Relaxed structures: TiPtNi2Si4

A uniaxial stress strained TiPtNi2Si4 along [001]. Positive strain is tensile. Indices refer to the conventional cell of the ordered crystal (Pm). The atoms and the rest of the lattice relaxed, so that the only stress is the imposed one.

TiPtNi2Si4 (Pm), relaxed in r2SCAN (VASP):
{"group": "Pm", "cell": {"a": 5.423, "b": 3.412, "c": 5.946, "beta": 90.97}, "sites": [["Ni", "1b", 0.4905, 0.5, 0.6883], ["Ni", "1b", 0.9942, 0.5, 0.8236], ["Pt", "1a", 0.4953, 0, 0.3042], ["Si", "1a", 0.1654, 0, 0.5989], ["Si", "1a", 0.6729, 0, 0.8937], ["Si", "1b", 0.3452, 0.5, 0.0464], ["Si", "1b", 0.8278, 0.5, 0.4565], ["Ti", "1a", 0.0087, 0, 0.1884]]}

TiPtNi2Si4 (Pm), relaxed in PBEsol (VASP):
{"group": "Pm", "cell": {"a": 5.429, "b": 3.394, "c": 5.881, "beta": 91.08}, "sites": [["Ni", "1b", 0.4891, 0.5, 0.6839], ["Ni", "1b", 0.9902, 0.5, 0.8268], ["Pt", "1a", 0.4969, 0, 0.3079], ["Si", "1a", 0.1662, 0, 0.6025], ["Si", "1a", 0.6738, 0, 0.8929], ["Si", "1b", 0.3441, 0.5, 0.0461], ["Si", "1b", 0.8276, 0.5, 0.4531], ["Ti", "1a", 0.0121, 0, 0.1866]]}

TiPtNi2Si4 (Pm), relaxed in WC (SIESTA):
{"group": "Pm", "cell": {"a": 5.449, "b": 3.39, "c": 5.934, "beta": 91.14}, "sites": [["Ni", "1b", 0.4888, 0.5, 0.684], ["Ni", "1b", 0.9905, 0.5, 0.8272], ["Pt", "1a", 0.4962, 0, 0.309], ["Si", "1a", 0.1642, 0, 0.6014], ["Si", "1a", 0.6748, 0, 0.8922], ["Si", "1b", 0.3452, 0.5, 0.0451], ["Si", "1b", 0.8292, 0.5, 0.4544], ["Ti", "1a", 0.011, 0, 0.1865]]}

TiPtNi2Si4 (Pm), -1% uniaxial strain along [001], relaxed in r2SCAN (VASP):
{"group": "Pm", "cell": {"a": 5.435, "b": 3.43, "c": 5.886, "beta": 91.03}, "sites": [["Ni", "1b", 0.4909, 0.5, 0.6866], ["Ni", "1b", 0.9936, 0.5, 0.8249], ["Pt", "1a", 0.4953, 0, 0.3052], ["Si", "1a", 0.1654, 0, 0.6017], ["Si", "1a", 0.6711, 0, 0.8931], ["Si", "1b", 0.3458, 0.5, 0.0468], ["Si", "1b", 0.8281, 0.5, 0.4549], ["Ti", "1a", 0.0098, 0, 0.1868]]}

TiPtNi2Si4 (Pm), -1% uniaxial strain along [001], relaxed in PBEsol (VASP):
{"group": "Pm", "cell": {"a": 5.433, "b": 3.418, "c": 5.826, "beta": 91.12}, "sites": [["Ni", "1b", 0.4892, 0.5, 0.6827], ["Ni", "1b", 0.9894, 0.5, 0.8278], ["Pt", "1a", 0.4973, 0, 0.3085], ["Si", "1a", 0.1664, 0, 0.6054], ["Si", "1a", 0.6723, 0, 0.8918], ["Si", "1b", 0.3446, 0.5, 0.0471], ["Si", "1b", 0.8277, 0.5, 0.4514], ["Ti", "1a", 0.0131, 0, 0.1852]]}

TiPtNi2Si4 (Pm), -1% uniaxial strain along [001], relaxed in WC (SIESTA):
{"group": "Pm", "cell": {"a": 5.456, "b": 3.411, "c": 5.875, "beta": 91.17}, "sites": [["Ni", "1b", 0.4889, 0.5, 0.6826], ["Ni", "1b", 0.9896, 0.5, 0.8286], ["Pt", "1a", 0.4968, 0, 0.3097], ["Si", "1a", 0.1642, 0, 0.6041], ["Si", "1a", 0.6732, 0, 0.8913], ["Si", "1b", 0.3457, 0.5, 0.046], ["Si", "1b", 0.8295, 0.5, 0.4528], ["Ti", "1a", 0.0122, 0, 0.185]]}

TiPtNi2Si4 (Pm), -2% uniaxial strain along [001], relaxed in r2SCAN (VASP):
{"group": "Pm", "cell": {"a": 5.447, "b": 3.448, "c": 5.827, "beta": 91.09}, "sites": [["Ni", "1b", 0.4914, 0.5, 0.6852], ["Ni", "1b", 0.993, 0.5, 0.8259], ["Pt", "1a", 0.4955, 0, 0.3063], ["Si", "1a", 0.1654, 0, 0.6046], ["Si", "1a", 0.6693, 0, 0.8923], ["Si", "1b", 0.3463, 0.5, 0.0475], ["Si", "1b", 0.8282, 0.5, 0.4533], ["Ti", "1a", 0.0109, 0, 0.185]]}

TiPtNi2Si4 (Pm), -2% uniaxial strain along [001], relaxed in PBEsol (VASP):
{"group": "Pm", "cell": {"a": 5.441, "b": 3.439, "c": 5.766, "beta": 91.16}, "sites": [["Ni", "1b", 0.4892, 0.5, 0.6815], ["Ni", "1b", 0.9889, 0.5, 0.8288], ["Pt", "1a", 0.4979, 0, 0.3091], ["Si", "1a", 0.1666, 0, 0.6084], ["Si", "1a", 0.6707, 0, 0.8905], ["Si", "1b", 0.345, 0.5, 0.0483], ["Si", "1b", 0.8275, 0.5, 0.4497], ["Ti", "1a", 0.0141, 0, 0.1837]]}

TiPtNi2Si4 (Pm), -2% uniaxial strain along [001], relaxed in WC (SIESTA):
{"group": "Pm", "cell": {"a": 5.461, "b": 3.435, "c": 5.815, "beta": 91.2}, "sites": [["Ni", "1b", 0.489, 0.5, 0.6814], ["Ni", "1b", 0.9889, 0.5, 0.8297], ["Pt", "1a", 0.4972, 0, 0.3104], ["Si", "1a", 0.1641, 0, 0.6069], ["Si", "1a", 0.6713, 0, 0.8901], ["Si", "1b", 0.3464, 0.5, 0.0471], ["Si", "1b", 0.8298, 0.5, 0.4511], ["Ti", "1a", 0.0133, 0, 0.1832]]}

TiPtNi2Si4 (Pm), -3% uniaxial strain along [001], relaxed in r2SCAN (VASP):
{"group": "Pm", "cell": {"a": 5.458, "b": 3.468, "c": 5.767, "beta": 91.16}, "sites": [["Ni", "1b", 0.492, 0.5, 0.6839], ["Ni", "1b", 0.9923, 0.5, 0.8269], ["Pt", "1a", 0.4957, 0, 0.3072], ["Si", "1a", 0.1656, 0, 0.6076], ["Si", "1a", 0.6674, 0, 0.8915], ["Si", "1b", 0.3467, 0.5, 0.0481], ["Si", "1b", 0.8282, 0.5, 0.4514], ["Ti", "1a", 0.0121, 0, 0.1834]]}

TiPtNi2Si4 (Pm), -3% uniaxial strain along [001], relaxed in PBEsol (VASP):
{"group": "Pm", "cell": {"a": 5.45, "b": 3.462, "c": 5.708, "beta": 91.22}, "sites": [["Ni", "1b", 0.4895, 0.5, 0.6804], ["Ni", "1b", 0.988, 0.5, 0.8297], ["Pt", "1a", 0.4985, 0, 0.3097], ["Si", "1a", 0.1671, 0, 0.6118], ["Si", "1a", 0.6691, 0, 0.8893], ["Si", "1b", 0.3452, 0.5, 0.0493], ["Si", "1b", 0.8274, 0.5, 0.4476], ["Ti", "1a", 0.0152, 0, 0.1822]]}

TiPtNi2Si4 (Pm), -3% uniaxial strain along [001], relaxed in WC (SIESTA):
{"group": "Pm", "cell": {"a": 5.467, "b": 3.461, "c": 5.756, "beta": 91.26}, "sites": [["Ni", "1b", 0.4892, 0.5, 0.6806], ["Ni", "1b", 0.9881, 0.5, 0.8305], ["Pt", "1a", 0.4978, 0, 0.3108], ["Si", "1a", 0.1644, 0, 0.6101], ["Si", "1a", 0.6698, 0, 0.8888], ["Si", "1b", 0.3466, 0.5, 0.0484], ["Si", "1b", 0.8298, 0.5, 0.4491], ["Ti", "1a", 0.0144, 0, 0.1817]]}

TiPtNi2Si4 (Pm), -3% uniaxial strain along [001], other dimensions held, relaxed in r2SCAN (VASP):
{"group": "Pm", "cell": {"a": 5.423, "b": 3.413, "c": 5.768, "beta": 90.93}, "sites": [["Ni", "1b", 0.4902, 0.5, 0.6827], ["Ni", "1b", 0.9911, 0.5, 0.8283], ["Pt", "1a", 0.4969, 0, 0.3075], ["Si", "1a", 0.1642, 0, 0.6055], ["Si", "1a", 0.6691, 0, 0.8918], ["Si", "1b", 0.3467, 0.5, 0.0465], ["Si", "1b", 0.83, 0.5, 0.4537], ["Ti", "1a", 0.0118, 0, 0.184]]}

TiPtNi2Si4 (Pm), -3% uniaxial strain along [001], other dimensions held, relaxed in PBEsol (VASP):
{"group": "Pm", "cell": {"a": 5.428, "b": 3.393, "c": 5.708, "beta": 91.03}, "sites": [["Ni", "1b", 0.4885, 0.5, 0.6792], ["Ni", "1b", 0.9867, 0.5, 0.8311], ["Pt", "1a", 0.4994, 0, 0.3099], ["Si", "1a", 0.1658, 0, 0.609], ["Si", "1a", 0.6704, 0, 0.8909], ["Si", "1b", 0.3448, 0.5, 0.0466], ["Si", "1b", 0.8296, 0.5, 0.4504], ["Ti", "1a", 0.0148, 0, 0.1829]]}

TiPtNi2Si4 (Pm), -3% uniaxial strain along [001], other dimensions held, relaxed in WC (SIESTA):
{"group": "Pm", "cell": {"a": 5.45, "b": 3.389, "c": 5.756, "beta": 91.11}, "sites": [["Ni", "1b", 0.4885, 0.5, 0.6792], ["Ni", "1b", 0.9866, 0.5, 0.8319], ["Pt", "1a", 0.4988, 0, 0.3107], ["Si", "1a", 0.1637, 0, 0.6077], ["Si", "1a", 0.6709, 0, 0.891], ["Si", "1b", 0.3458, 0.5, 0.0452], ["Si", "1b", 0.8316, 0.5, 0.4517], ["Ti", "1a", 0.0142, 0, 0.1827]]}
